Relaxed structures: SrCu3

In SrCu3, one Cu atom in 24 (site 1 of 2) was replaced by Ag or Au. All runs used one cell of 32 atoms, in which the atoms and the lattice relaxed.

SrCu3 (R-3m), relaxed in BEEF-vdW (VASP):
{"group": "R-3m", "cell": {"a": 4.284, "c": 15.726}, "sites": [["Cu", "3b", 0, 0, 0.5], ["Cu", "6c", 0, 0, 0.1938], ["Sr", "3a", 0, 0, 0]]}

Ag substituting for Cu (site 1 of 2) in SrCu3 (R-3m), 1 in 24, relaxed in r2SCAN (VASP):
{"group": "R-3m", "cell": {"a": 8.413, "c": 31.418}, "sites": [["Ag", "3a", 0, 0, 0], ["Cu", "3b", 0, 0, 0.5], ["Cu", "6c", 0, 0, 0.1547], ["Cu", "6c", 0, 0, 0.3451], ["Cu", "9d", 0, 0.5, 0.5], ["Cu", "9e", 0, 0.5, 0], ["Cu", "18h", 0, 0.5, 0.8446], ["Cu", "18h", 0.011, 0.5055, 0.3458], ["Sr", "6c", 0, 0, 0.2492], ["Sr", "18h", 0.0015, 0.5008, 0.25]]}

Ag substituting for Cu (site 1 of 2) in SrCu3 (R-3m), 1 in 24, relaxed in PBEsol (VASP):
{"group": "R-3m", "cell": {"a": 8.372, "c": 30.898}, "sites": [["Ag", "3b", 0, 0, 0.5], ["Cu", "3a", 0, 0, 0], ["Cu", "6c", 0, 0, 0.1544], ["Cu", "6c", 0, 0, 0.3456], ["Cu", "9d", 0, 0.5, 0.5], ["Cu", "9e", 0, 0.5, 0], ["Cu", "18h", 0.0001, 0.5, 0.345], ["Cu", "18h", 0.0103, 0.5052, 0.846], ["Sr", "6c", 0, 0, 0.2506], ["Sr", "18h", 0.0014, 0.5007, 0.75]]}

Ag substituting for Cu (site 1 of 2) in SrCu3 (R-3m), 1 in 24, relaxed in BEEF-vdW (VASP):
{"group": "R-3m", "cell": {"a": 8.631, "c": 31.405}, "sites": [["Ag", "3b", 0, 0, 0.5], ["Cu", "3a", 0, 0, 0], ["Cu", "6c", 0, 0, 0.1532], ["Cu", "6c", 0, 0, 0.3474], ["Cu", "9d", 0, 0.5, 0.5], ["Cu", "9e", 0, 0.5, 0], ["Cu", "18h", 0, 0.5, 0.6536], ["Cu", "18h", 0.0115, 0.5058, 0.8478], ["Sr", "6c", 0, 0, 0.2509], ["Sr", "18h", 0.0018, 0.5009, 0.7501]]}

Au substituting for Cu (site 1 of 2) in SrCu3 (R-3m), 1 in 24, relaxed in r2SCAN (VASP):
{"group": "R-3m", "cell": {"a": 8.413, "c": 31.358}, "sites": [["Au", "3b", 0, 0, 0.5], ["Cu", "3a", 0, 0, 0], ["Cu", "6c", 0, 0, 0.1553], ["Cu", "6c", 0, 0, 0.3453], ["Cu", "9d", 0, 0.5, 0.5], ["Cu", "9e", 0, 0.5, 0], ["Cu", "18h", 0, 0.5, 0.6555], ["Cu", "18h", 0.0109, 0.5055, 0.846], ["Sr", "6c", 0, 0, 0.2509], ["Sr", "18h", 0.0001, 0.5001, 0.7502]]}

Au substituting for Cu (site 1 of 2) in SrCu3 (R-3m), 1 in 24, relaxed in PBEsol (VASP):
{"group": "R-3m", "cell": {"a": 8.375, "c": 30.862}, "sites": [["Au", "3a", 0, 0, 0], ["Cu", "3b", 0, 0, 0.5], ["Cu", "6c", 0, 0, 0.1544], ["Cu", "6c", 0, 0, 0.3451], ["Cu", "9d", 0, 0.5, 0.5], ["Cu", "9e", 0, 0.5, 0], ["Cu", "18h", 0, 0.5, 0.155], ["Cu", "18h", 0.0104, 0.5052, 0.3461], ["Sr", "6c", 0, 0, 0.2492], ["Sr", "18h", 0.0001, 0.5, 0.2502]]}

Au substituting for Cu (site 1 of 2) in SrCu3 (R-3m), 1 in 24, relaxed in BEEF-vdW (VASP):
{"group": "R-3m", "cell": {"a": 8.634, "c": 31.425}, "sites": [["Au", "3a", 0, 0, 0], ["Cu", "3b", 0, 0, 0.5], ["Cu", "6c", 0, 0, 0.1527], ["Cu", "6c", 0, 0, 0.3464], ["Cu", "9d", 0, 0.5, 0.5], ["Cu", "9e", 0, 0.5, 0], ["Cu", "18h", 0.0002, 0.5001, 0.1536], ["Cu", "18h", 0.0112, 0.5056, 0.3478], ["Sr", "6c", 0, 0, 0.249], ["Sr", "18h", 0.0004, 0.5002, 0.2503]]}
